MgAl2ZrO6 (P-3m1)

MgAl2ZrO6 was built from PbAl2ZrO6 (P-3m1; itself made from LuAlO3 by substitution) by replacing Pb by Mg.

Method
Our DFT code relaxed the cell in r2SCAN, with our DFT code's soft PAW datasets, plane waves to 500 eV, Gaussian smearing of 0.02 eV. That geometry also served for the hybrid HSE06 (VASP). A copy was also relaxed with PBEsol (Quantum ESPRESSO).

Computing times, on virtual CPUs of a shared AMD EPYC server
Method | k-points | One run
r2SCAN (our DFT code) | 9×9×2 | 20 s on 1 CPU
r2SCAN (VASP) | 9×9×2 | not given
PBEsol (Quantum ESPRESSO) | 9×9×2 | not given
r2SCAN+rVV10 (our DFT code) | 9×9×2 | 11 s on 1 CPU
TM (VASP) | 9×9×2 | not given
B1WC (VASP) | 5×5×1 | not given
HSE06 (VASP) | 7×7×2 | not given
One run is the wall time to compute the 10-atom cell from scratch, at fixed geometry with those k-points, plus any analysis of its bands, orbitals and charges, which differs between methods. Semilocal runs correct the energies, forces and stresses of HSE06 (VASP) for a coarse k-mesh, and a single run's time leaves them out.

A machine-learned potential finds that this structure, once disturbed, distorts and gains at least 31 meV per atom. The HSE06 k-mesh is coarse, which can put its gap about 0.1 eV off.

Structure
data_MgAl2ZrO6
_symmetry_space_group_name_H-M 'P-3m1'
_symmetry_Int_Tables_number 164
_cell_length_a 3.288
_cell_length_b 3.288
_cell_length_c 11.292
_cell_angle_alpha 90
_cell_angle_beta 90
_cell_angle_gamma 120
loop_
_atom_site_label
_atom_site_fract_x
_atom_site_fract_y
_atom_site_fract_z
O1 0.3333 0.6667 0.4065
O2 0.3333 0.6667 0.078
O3 0 0 0.2194
Al1 0.3333 0.6667 0.2563
Zr1 0 0 0
Mg1 0 0 0.5

Mg has 6 O at 2.17 Å; Zr has 8 O at 2.09 to 2.48 Å; Al has 5 O at 1.70 to 2.01 Å.

Properties
Band gap (eV): r2SCAN gives 2.12, HSE06 gives 3.22, PBEsol gives 1.84
Formation energy (eV/atom): r2SCAN gives −3.153, PBEsol gives −2.973
Volume per atom (Å³): r2SCAN gives 10.57, PBEsol gives 10.57
Harmonic-mean hole mass (m_e): PBEsol gives 1.98

In r2SCAN the gap is nearly direct; the valence edge is mainly O p; the conduction edge is mainly Zr d. The machine-learned potential MACE-MPA-0 has no result, as it relaxes the crystal to another structure.